Relaxed structures: ZrMo2

The amount of W in ZrMo2 was varied, by putting it in place of one Mo atom in cells of 24 and 6 atoms. In each cell the atoms and the lattice relaxed.

W substituting for Mo in ZrMo2 (Fd-3m), 6.25% W, relaxed in r2SCAN (VASP):
{"group": "R-3m", "cell": {"a": 10.739, "c": 13.179}, "sites": [["Mo", "9e", 0, 0.5, 0], ["Mo", "18g", 0, 0.2498, 0.5], ["Mo", "18h", 0.0834, 0.1669, 0.1669], ["W", "3a", 0, 0, 0], ["Zr", "6c", 0, 0, 0.3752], ["Zr", "18h", 0.0008, 0.5004, 0.625]]}

W substituting for Mo in ZrMo2 (Fd-3m), 6.25% W, relaxed in PBEsol (Quantum ESPRESSO):
{"group": "R-3m", "cell": {"a": 10.649, "c": 13.07}, "sites": [["Mo", "9e", 0, 0.5, 0], ["Mo", "18g", 0, 0.2498, 0.5], ["Mo", "18h", 0.0835, 0.1669, 0.167], ["W", "3a", 0, 0, 0], ["Zr", "6c", 0, 0, 0.3752], ["Zr", "18h", 0.0007, 0.5003, 0.625]]}

W substituting for Mo in ZrMo2 (Fd-3m), 25% W, relaxed in r2SCAN (VASP):
{"group": "R-3m", "cell": {"a": 5.368, "c": 13.243}, "sites": [["Mo", "9e", 0, 0.5, 0], ["W", "3b", 0, 0, 0.5], ["Zr", "6c", 0, 0, 0.125]]}

W substituting for Mo in ZrMo2 (Fd-3m), 25% W, relaxed in PBEsol (Quantum ESPRESSO):
{"group": "R-3m", "cell": {"a": 5.324, "c": 13.134}, "sites": [["Mo", "9e", 0, 0.5, 0], ["W", "3b", 0, 0, 0.5], ["Zr", "6c", 0, 0, 0.1249]]}
